Relaxed structures: ZrZn2Sb

Films of ZrZn2Sb with (100) faces were cut to different thicknesses. Each has the bulk's composition, and bare surfaces. The in-plane lattice was held at the bulk's, and all atoms relaxed.

The (100) surface of ZrZn2Sb (I-4m2), 4.0 Å film, relaxed in r2SCAN (VASP):
8
Lattice="9.2569 0 0 0 4.008 0 0 0 14.9853" pbc="T T F"
Sb 6.539 0 6.201
Zn 0.636 2.004 6.16
Zn 2.367 0 6.834
Zr 4.343 2.004 7.078
Zr 8.972 0 7.907
Zn 6.995 2.004 8.151
Zn 5.265 0 8.825
Sb 1.911 2.004 8.784

The (100) surface of ZrZn2Sb (I-4m2), 4.0 Å film, relaxed in PBEsol (GPAW):
8
Lattice="9.1425 0 0 0 3.9705 0 0 0 14.9853" pbc="T T F"
Zn 0.442 1.985 6.242
Sb 6.586 0 6.3
Zn 2.343 0 6.728
Zr 4.343 1.985 6.931
Zr 8.914 0 8.054
Zn 6.915 1.985 8.257
Zn 5.013 0 8.743
Sb 2.014 1.985 8.685

The (100) surface of ZrZn2Sb (I-4m2), 6.0 Å film, relaxed in r2SCAN (VASP):
12
Lattice="9.2569 0 0 0 4.008 0 0 0 16.9705" pbc="T T F"
Sb 6.773 0 6.238
Zn 2.332 0 6.515
Zn 0.004 2.004 6.458
Zr 4.572 2.004 6.68
Zn 5.243 0 8.485
Zr 9.085 0 8.485
Sb 2.198 2.004 8.485
Zn 7.027 2.004 8.485
Zr 4.572 2.004 10.29
Zn 2.332 0 10.455
Zn 0.004 2.004 10.513
Sb 6.773 0 10.732

The (100) surface of ZrZn2Sb (I-4m2), 6.0 Å film, relaxed in PBEsol (GPAW):
12
Lattice="9.1425 0 0 0 3.9705 0 0 0 16.9705" pbc="T T F"
Sb 6.736 0 6.309
Zn 2.367 0 6.547
Zn 9.068 1.985 6.476
Zr 4.542 1.985 6.662
Zn 5.035 0 8.485
Zr 9.007 0 8.485
Sb 2.19 1.985 8.485
Zn 6.911 1.985 8.485
Zr 4.542 1.985 10.308
Zn 2.367 0 10.424
Zn 9.068 1.985 10.495
Sb 6.736 0 10.662

The (100) surface of ZrZn2Sb (I-4m2), 7.9 Å film, relaxed in r2SCAN (VASP):
16
Lattice="9.2569 0 0 0 4.008 0 0 0 18.9558" pbc="T T F"
Zn 0.458 2.004 6.334
Zn 2.414 0 6.453
Sb 6.747 0 6.457
Zr 4.536 2.004 6.584
Zr 9.129 0 8.285
Zn 6.813 2.004 8.425
Sb 2.306 2.004 8.503
Zn 4.624 0 8.599
Zn 9.253 2.004 10.356
Zn 2.185 0 10.531
Sb 6.935 0 10.453
Zr 4.5 2.004 10.67
Zr 9.164 0 12.372
Sb 2.119 2.004 12.499
Zn 7.042 2.004 12.503
Zn 5.087 0 12.622

The (100) surface of ZrZn2Sb (I-4m2), 7.9 Å film, relaxed in PBEsol (GPAW):
16
Lattice="9.1425 0 0 0 3.9705 0 0 0 18.9558" pbc="T T F"
Zn 0.409 1.985 6.368
Zn 2.388 0 6.468
Sb 6.694 0 6.492
Zr 4.489 1.985 6.595
Zr 9.029 0 8.317
Zn 6.724 1.985 8.441
Sb 2.281 1.985 8.512
Zn 4.557 0 8.585
Sb 6.852 0 10.444
Zn 9.128 1.985 10.371
Zn 2.152 0 10.515
Zr 4.457 1.985 10.639
Zr 9.061 0 12.361
Sb 2.123 1.985 12.464
Zn 6.959 1.985 12.487
Zn 4.98 0 12.588
